NbV5CoRh (Pmm2)

NbV5CoRh was derived from Nb3Rh (Pm-3n) by making a 1 + 1 superlattice of Rh and Co (001) planes, then replacing 83.3% of the Nb by V in an ordered pattern.

Method
r2SCAN: meta-GGA DFT (our DFT code), gave the structure
PBEsol: plane-wave DFT (our DFT code), relaxed for itself
PET-OMat-S: machine-learned potential, relaxed for itself
LDA: plane-wave DFT (GPAW), at the r2SCAN geometry

Computing times, on virtual CPUs of a shared AMD EPYC server
Method | k-points | One run
r2SCAN (our DFT code) | 7×7×7 | 70 s on 1 CPU
PBEsol (our DFT code) | 7×7×7 | 46 s on 1 CPU
LDA (GPAW) | 7×7×7 | not given
PET-OMat-S | n/a | under 1 s on 1 CPU
One run is the wall time to compute the 8-atom cell from scratch, at fixed geometry with those k-points, plus any analysis of its bands, orbitals and charges, which differs between methods.

The properties listed below are for a state with no moment on Co. The density of states is a broadened average over interpolated bands, and can be 20% or more from the value at the Fermi level itself.

Structure
The crystal is orthorhombic (Pmm2). Its primitive cell in POSCAR format:
NbV5CoRh
1.0
4.766 0 0
0 4.7411 0
0 0 4.7876
V Nb Co Rh
5 1 1 1
Direct
0.7517 0 0.5071
0.2483 0 0.5071
0.5 0.2432 0.997
0.5 0.7568 0.997
0 0.5 0.7492
0 0.5 0.2434
0 0 0.9943
0.5 0.5 0.5049

Stability
At 0 K, PBEsol finds no imaginary vibration at the zone centre. Its r2SCAN energy of mixing from Nb6CoRh and V6CoRh in the Pm-3 structure is +36 meV/atom.

Properties
Property | r2SCAN | PBEsol | PET-OMat-S | LDA
Formation energy (eV/atom) | −0.202 | −0.221 | −0.185 | n/a
Volume per atom (Å³) | 13.52 | 13.27 | 13.79 | n/a
Bulk modulus (GPa) | 223 | 226 | 203 | n/a
Density of states within 0.4 eV of E_F (states/eV per atom) | 0.95 | 1.05 | n/a | 1.09
Shear modulus (GPa) | 107 | 106 | 90 | n/a
Debye temperature from elasticity (K) | 515 | 513 | 475 | n/a

It has no band gap in r2SCAN, and the states at the Fermi level are mainly V d.